Relaxed structures: SnSi2CGe2

One point defect at a time was put into SnSi2CGe2: Si vacancy (next to 1 C); Sn-on-Ge antisite (next to 4 Si); Sn vacancy. The perfect cell has 24 atoms. Its lattice was held, and the atoms relaxed.

A neutral Sn-on-Ge antisite (next to 4 Si) in SnSi2CGe2 (P3m1), 24-atom cell, relaxed in r2SCAN (VASP):
{"group": "P3m1", "cell": {"a": 7.599, "c": 9.34}, "sites": [["C", "1c", "2/3", "1/3", 0.4417], ["C", "3d", 0.1682, 0.3363, 0.4344], ["Ge", "1b", "1/3", "2/3", 0.0774], ["Ge", "3d", 0.0006, 0.5003, 0.7336], ["Ge", "3d", 0.3392, 0.1696, 0.0841], ["Si", "1a", 0, 0, 0.0112], ["Si", "1c", "2/3", "1/3", 0.6427], ["Si", "3d", 0.0006, 0.5003, 0.9887], ["Si", "3d", 0.1722, 0.3444, 0.6362], ["Sn", "1a", 0, 0, 0.7432], ["Sn", "1b", "1/3", "2/3", 0.3574], ["Sn", "3d", 0.3361, 0.1681, 0.3651]]}

A neutral Sn-on-Ge antisite (next to 4 Si) in SnSi2CGe2 (P3m1), 24-atom cell, relaxed in PBEsol (GPAW):
{"group": "P3m1", "cell": {"a": 7.596, "c": 9.349}, "sites": [["C", "1a", 0, 0, 0.4402], ["C", "3d", 0.5012, 0.0025, 0.4328], ["Ge", "1c", "2/3", "1/3", 0.0796], ["Ge", "3d", 0.1634, 0.3269, 0.0857], ["Ge", "3d", 0.3338, 0.1669, 0.7335], ["Si", "1a", 0, 0, 0.6415], ["Si", "1b", "1/3", "2/3", 0.0119], ["Si", "3d", 0.334, 0.167, 0.9888], ["Si", "3d", 0.5052, 0.0104, 0.6348], ["Sn", "1b", "1/3", "2/3", 0.744], ["Sn", "1c", "2/3", "1/3", 0.3588], ["Sn", "3d", 0.1654, 0.3308, 0.3657]]}

A neutral Sn vacancy in SnSi2CGe2 (P3m1), 24-atom cell, spin-polarized, relaxed in r2SCAN (VASP) (doubtful: the result may have an error that comes from the set-up or the analysis):
{"group": "P3m1", "cell": {"a": 7.599, "c": 9.34}, "sites": [["C", "1b", "1/3", "2/3", 0.4369], ["C", "3d", 0.3844, 0.1922, 0.4423], ["Ge", "1a", 0, 0, 0.1155], ["Ge", "1c", "2/3", "1/3", 0.7463], ["Ge", "3d", 0.0074, 0.5037, 0.0756], ["Ge", "3d", 0.1672, 0.3343, 0.7336], ["Si", "1b", "1/3", "2/3", 0.6373], ["Si", "1c", "2/3", "1/3", 0.0002], ["Si", "3d", 0.1589, 0.3177, 0.9911], ["Si", "3d", 0.3347, 0.1674, 0.6332], ["Sn", "3d", 0.0011, 0.5006, 0.3574]]}

A neutral Sn vacancy in SnSi2CGe2 (P3m1), 24-atom cell, spin-polarized, relaxed in PBEsol (GPAW) (doubtful: the result may have an error that comes from the set-up or the analysis):
{"group": "P3m1", "cell": {"a": 7.596, "c": 9.349}, "sites": [["C", "1b", "1/3", "2/3", 0.4358], ["C", "3d", 0.3859, 0.193, 0.44], ["Ge", "1a", 0, 0, 0.1304], ["Ge", "1c", "2/3", "1/3", 0.747], ["Ge", "3d", 0.0103, 0.5052, 0.0753], ["Ge", "3d", 0.1669, 0.3338, 0.7337], ["Si", "1b", "1/3", "2/3", 0.6368], ["Si", "1c", "2/3", "1/3", 0.0017], ["Si", "3d", 0.1553, 0.3106, 0.9914], ["Si", "3d", 0.335, 0.1675, 0.6308], ["Sn", "3d", 0.0015, 0.5008, 0.3567]]}
